Relaxed structures: Ge2Sc2Te5

A uniaxial stress strained Ge2Sc2Te5 along [0001]. Positive strain is tensile. Indices refer to the conventional cell of the ordered crystal (P-3m1). The atoms and the rest of the lattice relaxed, so that the only stress is the imposed one.

Ge2Sc2Te5 (P-3m1), -0.75% uniaxial strain along [0001], relaxed in rev-vdW-DF2 (VASP):
{"group": "P-3m1", "cell": {"a": 4.176, "c": 16.93}, "sites": [["Ge", "2d", "1/3", "2/3", 0.1016], ["Sc", "2c", 0, 0, 0.3176], ["Te", "1a", 0, 0, 0], ["Te", "2d", "1/3", "2/3", 0.4065], ["Te", "2d", "1/3", "2/3", 0.7939]]}

Ge2Sc2Te5 (P-3m1), +0.75% uniaxial strain along [0001], relaxed in rev-vdW-DF2 (VASP):
{"group": "P-3m1", "cell": {"a": 4.164, "c": 17.186}, "sites": [["Ge", "2d", "1/3", "2/3", 0.1011], ["Sc", "2c", 0, 0, 0.3159], ["Te", "1a", 0, 0, 0], ["Te", "2d", "1/3", "2/3", 0.4043], ["Te", "2d", "1/3", "2/3", 0.795]]}

Ge2Sc2Te5 (P-3m1), +1.5% uniaxial strain along [0001], relaxed in rev-vdW-DF2 (VASP):
{"group": "P-3m1", "cell": {"a": 4.159, "c": 17.314}, "sites": [["Ge", "2d", "1/3", "2/3", 0.1009], ["Sc", "2c", 0, 0, 0.3149], ["Te", "1a", 0, 0, 0], ["Te", "2d", "1/3", "2/3", 0.403], ["Te", "2d", "1/3", "2/3", 0.7957]]}

Ge2Sc2Te5 (P-3m1), +1.5% uniaxial strain along [0001], other dimensions held, relaxed in rev-vdW-DF2 (VASP):
{"group": "P-3m1", "cell": {"a": 4.169, "c": 17.314}, "sites": [["Ge", "2d", "1/3", "2/3", 0.1007], ["Sc", "2c", 0, 0, 0.3146], ["Te", "1a", 0, 0, 0], ["Te", "2d", "1/3", "2/3", 0.4023], ["Te", "2d", "1/3", "2/3", 0.7959]]}
